Computed properties of Au4V2O7 (P-3m1)

This crystal was modelled from Tl4V2O7 (P-3m1) by replacing Tl by Au.

The geometry is from PBE (420 eV cutoff) under symmetry constraints. Values from the machine-learned potential PET-MAD-S 1.6 and r2SCAN follow a separate relaxation.

Computing times, on virtual CPUs of a shared Intel Xeon (Granite Rapids) server
Method | k-points | One run
PBE | 6×6×4 | 47 s on 1 CPU
r2SCAN | 6×6×4 | 44 s on 1 CPU
HSE06 | 3×3×2 | 1.7 min on 2 CPUs
PET-MAD-S 1.6 | n/a | under 1 s on 1 CPU
One run is the wall time to compute the 13-atom cell from scratch, at fixed geometry with those k-points, plus any analysis of its bands, orbitals and charges, which differs between methods.

A machine-learned potential finds that this structure, once disturbed, distorts and gains at least 346 meV per atom. The density of states is a broadened average over interpolated bands, and can be 20% or more from the value at the Fermi level itself. The orbitals' densities at the program's own Fermi level add up to more than the PBE density of states. Two such values in three are over 10% too low, and some by half.

The crystal is trigonal (P-3m1). Its primitive cell in POSCAR format:
Au4V2O7
1.0
5.5073 0 0
-2.7536 4.7694 0
0 0 7.122
O V Au
7 2 4
Direct
0.8305 0.1695 0.1747
0.8305 0.6611 0.1747
0.3389 0.1695 0.1747
0.6611 0.8305 0.8253
0.1695 0.3389 0.8253
0.1695 0.8305 0.8253
0 0 0.5
0 0 0.7488
0 0 0.2512
0.3333 0.6667 0.1806
0.6667 0.3333 0.8194
0.6667 0.3333 0.4373
0.3333 0.6667 0.5627

At 0 K, PBE finds it unstable, with imaginary vibration at the zone centre (down to 253i cm⁻¹).

Method | Formation energy (eV/atom) | Volume per atom (Å³) | Density of states within 0.4 eV of E_F (states/eV per atom) | Highest phonon at Γ (cm⁻¹)
PBE | −0.785 | 14.39 | 0.33 | 881
PET-MAD-S 1.6 | n/a | 13.43 | n/a | 939
r2SCAN | −0.899 | 13.60 | 0.26 | n/a

It has no band gap in PBE, and the states at the Fermi level are mainly O p and Au d.